Crystal record: Y2CS (P63/mmc)

Y2CS was built from Sc2CS (P63/mmc) by replacing Sc by Y.

How was it computed?
We optimised the atoms and lattice with plane-wave PBEsol in our DFT code, keeping the symmetry. For comparison we relaxed it with the hybrid HSE06 (our DFT code), the machine-learned potential PET-MAD-S 1.6 and r2SCAN (our DFT code).

Computing times, on virtual CPUs of a shared AMD EPYC server
Method | k-points | One run
PBEsol (our DFT code) | 12×12×3 | 22 s on 1 CPU
r2SCAN (our DFT code) | 12×12×3 | 39 s on 1 CPU
mBEEF (VASP) | 12×12×3 | not given
HSE06 (our DFT code) | 11×11×3 | 34 s on 6 CPUs
PET-MAD-S 1.6 | n/a | under 1 s on 1 CPU
One run is the wall time to compute the 8-atom cell from scratch, at fixed geometry with those k-points, plus any analysis of its bands, orbitals and charges, which differs between methods.

The formation energy's elemental references include diamond-cubic C and the S8 molecule.

Where are the atoms?
data_Y2CS
_symmetry_space_group_name_H-M 'P63/mmc'
_symmetry_Int_Tables_number 194
_cell_length_a 3.668
_cell_length_b 3.668
_cell_length_c 12.76
_cell_angle_alpha 90
_cell_angle_beta 90
_cell_angle_gamma 120
loop_
_atom_site_label
_atom_site_fract_x
_atom_site_fract_y
_atom_site_fract_z
C1 0 0 0
S1 0.3333 0.6667 0.25
Y1 0.6667 0.3333 0.1046

Y has 3 C at 2.50 and 3 S at 2.82 Å.

What is known of its stability?
At 0 K, PBEsol finds no imaginary vibration at the zone centre.

What does the calculation predict?
Property | PBEsol | HSE06 | PET-MAD-S 1.6 | r2SCAN
Band gap (eV) | 0.00 | 0.67 | n/a | 0.33
Formation energy (eV/atom) | −1.348 | −1.477 | −1.559 | −1.569
Volume per atom (Å³) | 18.59 | 19.07 | 19.31 | 19.22
Bulk modulus (GPa) | 112 | 112 | 100 | n/a
Harmonic-mean electron mass (m_e) | n/a | 0.273 | n/a | 0.248
Harmonic-mean hole mass (m_e) | n/a | 0.37 | n/a | 0.39
Shear modulus (GPa) | 77 | 79 | 73 | n/a
Debye temperature from elasticity (K) | 490 | 497 | 481 | n/a

It has no band gap in PBEsol.